Trigonal TaNb3Cr8 from first principles

This crystal was built from TaCr2 (P63/mmc) by replacing 75% of the Ta by Nb in an ordered pattern.

PBEsol: plane-wave DFT, gave the structure
MACE-MPA-0: machine-learned potential, relaxed for itself
r2SCAN: meta-GGA DFT, relaxed for itself

Computing times, on virtual CPUs of a shared Intel Xeon (Granite Rapids) server
Method | k-points | One run
PBEsol | 7×7×4 | 1.7 min on 1 CPU
r2SCAN | 7×7×4 | 94 s on 1 CPU
MACE-MPA-0 | n/a | under 1 s on 1 CPU
One run is the wall time to compute the 12-atom cell from scratch, at fixed geometry with those k-points, plus any analysis of its bands, orbitals and charges, which differs between methods.

The density of states is a broadened average over interpolated bands, and can be 20% or more from the value at the Fermi level itself. The properties listed below are for a state with no moment on Cr.

Formation energy (eV/atom): PBEsol gives −0.040, MACE-MPA-0 gives −0.052, r2SCAN gives 0.142
Volume per atom (Å³): PBEsol gives 13.52, MACE-MPA-0 gives 14.08, r2SCAN gives 13.76
Bulk modulus (GPa): MACE-MPA-0 gives 209
Density of states within 0.4 eV of E_F (states/eV per atom): PBEsol gives 1.04, r2SCAN gives 0.92

It has no band gap in PBEsol, and the states at the Fermi level are mainly Cr d.

At 0 K, MACE-MPA-0 finds no imaginary vibration in a supercell of 48 atoms.

The crystal is trigonal (P3m1). Its primitive cell in extended XYZ format, in Å:
12
Lattice="4.8428 0 0 -2.4214 4.194 0 0 0 7.9856" pbc="T T T"
Cr 0 1.425 5.993
Cr -1.187 3.482 5.993
Cr 1.233 0.712 1.994
Cr 2.421 2.771 1.994
Cr 0 0 7.983
Cr 1.187 3.482 5.993
Cr 3.61 0.712 1.994
Cr 0 0 3.997
Nb 0 2.796 3.516
Nb 2.421 1.398 7.512
Nb 2.421 1.398 4.464
Ta 0 2.796 0.476